Orthorhombic Ag3NbSe4 from first principles

This crystal was modelled from Cu3NbSe4 (P-43m) by replacing Cu by Ag, then rearranging the Ag and Nb atoms into a pattern of space group Imm2.

How was it computed?
Structure relaxed by PBEsol in the program VASP. Relaxed separately: the machine-learned potential PET-OMAD-S.

Computing times, on virtual CPUs of a shared server
Method | k-points | One run
PBEsol (VASP) | 5×5×5 | 2.6 min on 8 CPUs
r2SCAN (VASP) | 5×5×5 | 3.4 min on 16 CPUs
PET-OMAD-S | n/a | under 1 s on 1 CPU
One run is the wall time to compute the 16-atom cell from scratch, at fixed geometry with those k-points, plus any analysis of its bands, orbitals and charges, which differs between methods.

The density of states is a broadened average over interpolated bands, and can be 20% or more from the value at the Fermi level itself.

What does the calculation predict?
Property | Method and value
Formation energy (eV/atom) | PBEsol gives −0.227, PET-OMAD-S gives −0.226
Volume per atom (Å³) | PBEsol gives 24.98, PET-OMAD-S gives 25.61
Bulk modulus (GPa) | PET-OMAD-S gives 21
Density of states within 0.4 eV of E_F (states/eV per atom) | PBEsol gives 0.31

It has no band gap in PBEsol, and the states at the Fermi level are mainly Nb d, Se p and Ag d.

What is known of its stability?
At 0 K, PET-OMAD-S finds no imaginary vibration at the zone centre. In PBEsol another ordering, of space group P-43m, lies 159 meV/atom lower.

Where are the atoms?
data_Ag3NbSe4
_symmetry_space_group_name_H-M 'Imm2'
_symmetry_Int_Tables_number 44
_cell_length_a 7.741
_cell_length_b 8.712
_cell_length_c 11.853
_cell_angle_alpha 90
_cell_angle_beta 90
_cell_angle_gamma 90
loop_
_atom_site_label
_atom_site_fract_x
_atom_site_fract_y
_atom_site_fract_z
Ag1 0.2554 0.2313 0.0161
Ag2 0 0 0.2308
Nb1 0 0 0.7475
Se1 0 0.2324 0.37
Se2 0 0.2363 0.853
Se3 0.2573 0 0.6198
Se4 0.3072 0 0.1434
Ag3 0 0 0.9989
Nb2 0 0 0.4857